Relaxed structures: Sc2InGaO6

The Ga and In atoms of Sc2InGaO6 were arranged in different patterns on the sites that they share. All patterns used one cell of 20 atoms with 4 of these sites, and the atoms and the lattice relaxed.

Sc2InGaO6 (R32), R32 order with 0% unlike pairs, relaxed in PBE (VASP):
{"group": "R32", "cell": {"a": 5.329, "c": 28.841}, "sites": [["Ga", "6c", 0, 0, 0.0504], ["In", "6c", 0, 0, 0.4444], ["O", "9d", 0, 0.292, 0], ["O", "9e", 0, 0.307, 0.5], ["O", "18f", 0.0188, 0.6396, 0.4146], ["Sc", "6c", 0, 0, 0.1975], ["Sc", "6c", 0, 0, 0.3037]]}
